Relaxed structures: Ni3Cu3Al2

One point defect at a time was put into Ni3Cu3Al2: Al vacancy (8-fold site); Al-on-Cu antisite (next to 4 Al, 1 Cu and 3 Ni). The perfect cell has 32 atoms. Its lattice was held, and the atoms relaxed.

Ni3Cu3Al2 (R3m), relaxed in r2SCAN:
{"group": "R3m", "cell": {"a": 4.018, "c": 19.726}, "sites": [["Al", "3a", 0, 0, 0.5021], ["Al", "3a", 0, 0, 0.9984], ["Cu", "3a", 0, 0, 0.1235], ["Cu", "3a", 0, 0, 0.7502], ["Cu", "3a", 0, 0, 0.8759], ["Ni", "3a", 0, 0, 0.2493], ["Ni", "3a", 0, 0, 0.3744], ["Ni", "3a", 0, 0, 0.6262]]}

Ni3Cu3Al2 (R3m), relaxed in PBEsol:
{"group": "R3m", "cell": {"a": 4.01, "c": 19.688}, "sites": [["Al", "3a", 0, 0, 0.502], ["Al", "3a", 0, 0, 0.9984], ["Cu", "3a", 0, 0, 0.1235], ["Cu", "3a", 0, 0, 0.7502], ["Cu", "3a", 0, 0, 0.8759], ["Ni", "3a", 0, 0, 0.2493], ["Ni", "3a", 0, 0, 0.3745], ["Ni", "3a", 0, 0, 0.6262]]}

Ni3Cu3Al2 (R3m), relaxed in r2SCAN+rVV10:
{"group": "R3m", "cell": {"a": 4.006, "c": 19.668}, "sites": [["Al", "3a", 0, 0, 0.502], ["Al", "3a", 0, 0, 0.9984], ["Cu", "3a", 0, 0, 0.1235], ["Cu", "3a", 0, 0, 0.7503], ["Cu", "3a", 0, 0, 0.8759], ["Ni", "3a", 0, 0, 0.2493], ["Ni", "3a", 0, 0, 0.3744], ["Ni", "3a", 0, 0, 0.6262]]}

A neutral Al vacancy (8-fold site) in Ni3Cu3Al2 (R3m), 32-atom cell, relaxed in r2SCAN:
{"group": "R3m", "cell": {"a": 8.035, "c": 19.726}, "sites": [["Al", "3a", 0, 0, 0.4996], ["Al", "9b", 0.0012, 0.5006, 0.0067], ["Al", "9b", 0.1821, 0.3642, 0.8316], ["Cu", "3a", 0, 0, 0.0103], ["Cu", "3a", 0, 0, 0.2506], ["Cu", "3a", 0, 0, 0.8783], ["Cu", "9b", 0.1694, 0.3389, 0.4635], ["Cu", "9b", 0.1695, 0.3391, 0.5884], ["Cu", "9b", 0.1707, 0.3414, 0.2154], ["Ni", "3a", 0, 0, 0.3778], ["Ni", "3a", 0, 0, 0.6275], ["Ni", "3a", 0, 0, 0.7527], ["Ni", "9b", 0.0041, 0.5021, 0.3768], ["Ni", "9b", 0.0094, 0.5047, 0.7554], ["Ni", "9b", 0.1677, 0.3355, 0.9628]]}

A neutral Al vacancy (8-fold site) in Ni3Cu3Al2 (R3m), 32-atom cell, relaxed in PBEsol:
{"group": "R3m", "cell": {"a": 8.021, "c": 19.688}, "sites": [["Al", "3a", 0, 0, 0.4986], ["Al", "9b", 0.0006, 0.5003, 0.007], ["Al", "9b", 0.1842, 0.3683, 0.8313], ["Cu", "3a", 0, 0, 0.0105], ["Cu", "3a", 0, 0, 0.2503], ["Cu", "3a", 0, 0, 0.8777], ["Cu", "9b", 0.1701, 0.3401, 0.5886], ["Cu", "9b", 0.1703, 0.3406, 0.464], ["Cu", "9b", 0.1714, 0.3428, 0.2157], ["Ni", "3a", 0, 0, 0.3769], ["Ni", "3a", 0, 0, 0.6268], ["Ni", "3a", 0, 0, 0.7521], ["Ni", "9b", 0.0036, 0.5018, 0.3768], ["Ni", "9b", 0.0088, 0.5044, 0.7555], ["Ni", "9b", 0.1677, 0.3355, 0.9629]]}

A neutral Al vacancy (8-fold site) in Ni3Cu3Al2 (R3m), 32-atom cell, relaxed in r2SCAN+rVV10:
{"group": "R3m", "cell": {"a": 8.012, "c": 19.668}, "sites": [["Al", "3a", 0, 0, 0.4997], ["Al", "9b", 0.0014, 0.5007, 0.0066], ["Al", "9b", 0.1823, 0.3646, 0.8316], ["Cu", "3a", 0, 0, 0.0105], ["Cu", "3a", 0, 0, 0.2507], ["Cu", "3a", 0, 0, 0.8784], ["Cu", "9b", 0.1694, 0.3389, 0.4635], ["Cu", "9b", 0.1695, 0.339, 0.5883], ["Cu", "9b", 0.1707, 0.3415, 0.2154], ["Ni", "3a", 0, 0, 0.3779], ["Ni", "3a", 0, 0, 0.6275], ["Ni", "3a", 0, 0, 0.7528], ["Ni", "9b", 0.0041, 0.5021, 0.3767], ["Ni", "9b", 0.0098, 0.5049, 0.7554], ["Ni", "9b", 0.1674, 0.3349, 0.9628]]}

A neutral Al-on-Cu antisite (next to 4 Al, 1 Cu and 3 Ni) in Ni3Cu3Al2 (R3m), 32-atom cell, relaxed in r2SCAN:
{"group": "R3m", "cell": {"a": 8.035, "c": 19.726}, "sites": [["Al", "3a", 0, 0, 0.4855], ["Al", "3a", 0, 0, 0.6109], ["Al", "3a", 0, 0, 0.9933], ["Al", "9b", 0.1673, 0.3346, 0.3352], ["Al", "9b", 0.1711, 0.3422, 0.8379], ["Cu", "3a", 0, 0, 0.366], ["Cu", "3a", 0, 0, 0.7421], ["Cu", "9b", 0.1703, 0.3405, 0.7131], ["Cu", "9b", 0.1705, 0.3409, 0.9596], ["Cu", "9b", 0.1707, 0.3414, 0.085], ["Ni", "3a", 0, 0, 0.1202], ["Ni", "3a", 0, 0, 0.2438], ["Ni", "3a", 0, 0, 0.8688], ["Ni", "9b", 0.1698, 0.3397, 0.588], ["Ni", "9b", 0.1725, 0.3449, 0.4619], ["Ni", "9b", 0.1744, 0.3488, 0.209]]}

A neutral Al-on-Cu antisite (next to 4 Al, 1 Cu and 3 Ni) in Ni3Cu3Al2 (R3m), 32-atom cell, relaxed in PBEsol:
{"group": "R3m", "cell": {"a": 8.021, "c": 19.688}, "sites": [["Al", "3a", 0, 0, 0.4839], ["Al", "3a", 0, 0, 0.6095], ["Al", "3a", 0, 0, 0.9921], ["Al", "9b", 0.1682, 0.3364, 0.3359], ["Al", "9b", 0.1719, 0.3438, 0.8383], ["Cu", "3a", 0, 0, 0.3643], ["Cu", "3a", 0, 0, 0.7411], ["Cu", "9b", 0.1711, 0.3422, 0.7136], ["Cu", "9b", 0.1715, 0.3429, 0.0853], ["Cu", "9b", 0.1715, 0.3429, 0.9601], ["Ni", "3a", 0, 0, 0.1189], ["Ni", "3a", 0, 0, 0.2424], ["Ni", "3a", 0, 0, 0.8677], ["Ni", "9b", 0.1708, 0.3416, 0.5884], ["Ni", "9b", 0.1733, 0.3466, 0.4624], ["Ni", "9b", 0.1753, 0.3506, 0.2093]]}

A neutral Al-on-Cu antisite (next to 4 Al, 1 Cu and 3 Ni) in Ni3Cu3Al2 (R3m), 32-atom cell, relaxed in r2SCAN+rVV10:
{"group": "R3m", "cell": {"a": 8.012, "c": 19.668}, "sites": [["Al", "3a", 0, 0, 0.4856], ["Al", "3a", 0, 0, 0.6111], ["Al", "3a", 0, 0, 0.9934], ["Al", "9b", 0.1672, 0.3344, 0.3353], ["Al", "9b", 0.1711, 0.3421, 0.8378], ["Cu", "3a", 0, 0, 0.3662], ["Cu", "3a", 0, 0, 0.7422], ["Cu", "9b", 0.1702, 0.3404, 0.7131], ["Cu", "9b", 0.1704, 0.3408, 0.9596], ["Cu", "9b", 0.1706, 0.3412, 0.0849], ["Ni", "3a", 0, 0, 0.1203], ["Ni", "3a", 0, 0, 0.244], ["Ni", "3a", 0, 0, 0.8688], ["Ni", "9b", 0.1699, 0.3398, 0.5879], ["Ni", "9b", 0.1724, 0.3448, 0.4618], ["Ni", "9b", 0.1742, 0.3484, 0.209]]}
